Relaxed structures: FePSe

In FePSe, a fraction x of the P atoms was replaced by As. Every composition used one cell of 12 atoms with 4 of these sites, and the atoms and the lattice relaxed.

Fe4AsP3Se4 (P1), relaxed in PBEsol (GPAW):
12
Lattice="-2.2293 -0.0232 -5.2749 0.0182 5.6873 0.0173 5.7883 0.0185 0.0093" pbc="T T T"
Se 2.097 3.567 -4.414
Se -0.781 4.936 -4.411
Fe -0.027 2.767 -4.059
Fe 2.856 0.039 -4.03
P 0.787 0.767 -3.376
P 3.673 2.065 -3.371
As -0.101 3.629 -1.879
P 2.793 4.922 -1.871
Fe 3.57 2.887 -1.215
Fe 0.739 5.684 -1.203
Se 4.364 0.749 -0.841
Se 1.492 2.084 -0.822

Fe4AsP3Se4 (P1), relaxed in r2SCAN (VASP):
12
Lattice="-2.2142 -0.0212 -5.3138 0.0153 5.7244 0.0163 5.8107 0.0157 -0.0167" pbc="T T T"
Se 2.115 3.577 -4.462
Se -0.776 4.981 -4.446
Fe 2.874 0.037 -4.073
Fe -0.021 2.788 -4.091
P 0.787 0.756 -3.417
P 3.681 2.095 -3.425
As -0.08 3.639 -1.894
P 2.828 4.97 -1.895
Fe 0.74 -0.001 -1.241
Fe 3.601 2.901 -1.247
Se 4.395 0.741 -0.871
Se 1.512 2.107 -0.839

Fe2AsPSe2 (P21), relaxed in PBEsol (GPAW):
{"group": "P2_1", "cell": {"a": 5.776, "b": 5.725, "c": 5.831, "beta": 113.17}, "sites": [["As", "2a", 0.3585, 0.6388, 0.869], ["Fe", "2a", 0.2251, 0.997, 0.9621], ["Fe", "2a", 0.2332, 0.5055, 0.4561], ["P", "2a", 0.3581, 0.8638, 0.3699], ["Se", "2a", 0.1572, 0.3659, 0.0675], ["Se", "2a", 0.1596, 0.129, 0.5675]]}

Fe2AsPSe2 (P21), relaxed in r2SCAN (VASP):
{"group": "P2_1", "cell": {"a": 5.806, "b": 5.765, "c": 5.854, "beta": 112.66}, "sites": [["As", "2a", 0.3578, 0.6365, 0.8713], ["Fe", "2a", 0.2262, 0.9972, 0.9643], ["Fe", "2a", 0.2342, 0.5051, 0.4585], ["P", "2a", 0.3567, 0.8669, 0.3727], ["Se", "2a", 0.1578, 0.3677, 0.0695], ["Se", "2a", 0.1602, 0.1266, 0.5692]]}

Fe4As3PSe4 (P1), relaxed in PBEsol (GPAW):
12
Lattice="-2.278 0.0219 -5.3581 -0.0163 5.7616 -0.0167 5.8731 -0.0166 0.027" pbc="T T T"
Se 2.08 3.632 -4.5
Se -0.876 5.009 -4.533
Fe -0.089 2.88 -4.153
Fe 2.911 0.054 -4.121
As 0.764 0.813 -3.431
P 3.702 2.092 -3.422
As -0.125 3.681 -1.927
As 2.818 4.959 -1.916
Fe 3.631 2.858 -1.222
Fe 0.687 5.758 -1.208
Se 4.46 0.759 -0.815
Se 1.508 2.105 -0.839

Fe4As3PSe4 (P1), relaxed in r2SCAN (VASP):
12
Lattice="-2.2635 0.0195 -5.395 -0.0132 5.8014 -0.0154 5.8955 -0.0135 0.0018" pbc="T T T"
Se -0.864 5.055 -4.565
Se 2.102 3.643 -4.545
Fe 2.93 0.053 -4.165
Fe -0.079 2.899 -4.181
As 0.768 0.805 -3.467
P 3.715 2.125 -3.475
As -0.102 3.693 -1.938
As 2.854 5.009 -1.94
Fe 3.663 2.878 -1.253
Fe 0.708 5.8 -1.225
Se 1.529 2.13 -0.854
Se 4.489 0.754 -0.844
